Relaxed structures: MgAc2O4

In MgAc2O4, every Mg atom was replaced by Ca, Mn, Zn or Cd. Each began in the structure of MgAc2O4, and the atoms and the lattice relaxed within its symmetry.

MgAc2O4 (I4/mmm), relaxed in PBEsol (VASP):
{"group": "I4/mmm", "cell": {"a": 3.933, "c": 13.018}, "sites": [["Ac", "4e", 0, 0, 0.3636], ["Mg", "2a", 0, 0, 0], ["O", "4c", 0, 0.5, 0], ["O", "4e", 0, 0, 0.1737]]}

MgAc2O4 (I4/mmm), relaxed in N12 (VASP):
{"group": "I4/mmm", "cell": {"a": 3.917, "c": 13.031}, "sites": [["Ac", "4e", 0, 0, 0.3635], ["Mg", "2a", 0, 0, 0], ["O", "4c", 0, 0.5, 0], ["O", "4e", 0, 0, 0.1737]]}

MgAc2O4 (I4/mmm), relaxed in sX-LDA (VASP):
{"group": "I4/mmm", "cell": {"a": 3.866, "c": 12.923}, "sites": [["Ac", "4e", 0, 0, 0.3637], ["Mg", "2a", 0, 0, 0], ["O", "4c", 0, 0.5, 0], ["O", "4e", 0, 0, 0.1725]]}

CaAc2O4 (I4/mmm), unstable to distortion according to a learned potential, relaxed in PBEsol (VASP):
{"group": "I4/mmm", "cell": {"a": 4.272, "c": 12.785}, "sites": [["Ac", "4e", 0, 0, 0.3645], ["Ca", "2a", 0, 0, 0], ["O", "4c", 0, 0.5, 0], ["O", "4e", 0, 0, 0.1845]]}

MnAc2O4 (I4/mmm), spin-polarized, unstable to distortion according to a learned potential, relaxed in r2SCAN (VASP) (doubtful):
{"group": "I4/mmm", "cell": {"a": 3.989, "c": 13.367}, "sites": [["Ac", "4e", 0, 0, 0.3602], ["Mn", "2a", 0, 0, 0], ["O", "4c", 0, 0.5, 0], ["O", "4e", 0, 0, 0.1775]]}

ZnAc2O4 (I4/mmm), unstable to distortion according to a learned potential, relaxed in PBEsol (VASP):
{"group": "I4/mmm", "cell": {"a": 3.938, "c": 13.183}, "sites": [["Ac", "4e", 0, 0, 0.3636], ["O", "4c", 0, 0.5, 0], ["O", "4e", 0, 0, 0.178], ["Zn", "2a", 0, 0, 0]]}

CdAc2O4 (I4/mmm), unstable to distortion according to a learned potential, relaxed in PBEsol (VASP):
{"group": "I4/mmm", "cell": {"a": 4.225, "c": 12.96}, "sites": [["Ac", "4e", 0, 0, 0.3644], ["Cd", "2a", 0, 0, 0], ["O", "4c", 0, 0.5, 0], ["O", "4e", 0, 0, 0.1864]]}

CdAc2O4 (I4/mmm), unstable to distortion according to a learned potential, relaxed in N12 (VASP):
{"group": "I4/mmm", "cell": {"a": 4.227, "c": 12.938}, "sites": [["Ac", "4e", 0, 0, 0.364], ["Cd", "2a", 0, 0, 0], ["O", "4c", 0, 0.5, 0], ["O", "4e", 0, 0, 0.1872]]}

CdAc2O4 (I4/mmm), unstable to distortion according to a learned potential, relaxed in r2SCAN (VASP):
{"group": "I4/mmm", "cell": {"a": 4.252, "c": 13.078}, "sites": [["Ac", "4e", 0, 0, 0.3639], ["Cd", "2a", 0, 0, 0], ["O", "4c", 0, 0.5, 0], ["O", "4e", 0, 0, 0.1863]]}

CdAc2O4 (I4/mmm), unstable to distortion according to a learned potential, relaxed in sX-LDA (VASP):
{"group": "I4/mmm", "cell": {"a": 4.175, "c": 12.81}, "sites": [["Ac", "4e", 0, 0, 0.3642], ["Cd", "2a", 0, 0, 0], ["O", "4c", 0, 0.5, 0], ["O", "4e", 0, 0, 0.1854]]}

CdAc2O4 (I4/mmm), held on the lattice of MgAc2O4, relaxed in PBEsol (VASP):
{"group": "I4/mmm", "cell": {"a": 3.933, "c": 13.018}, "sites": [["Ac", "4e", 0, 0, 0.3616], ["Cd", "2a", 0, 0, 0], ["O", "4c", 0, 0.5, 0], ["O", "4e", 0, 0, 0.1833]]}
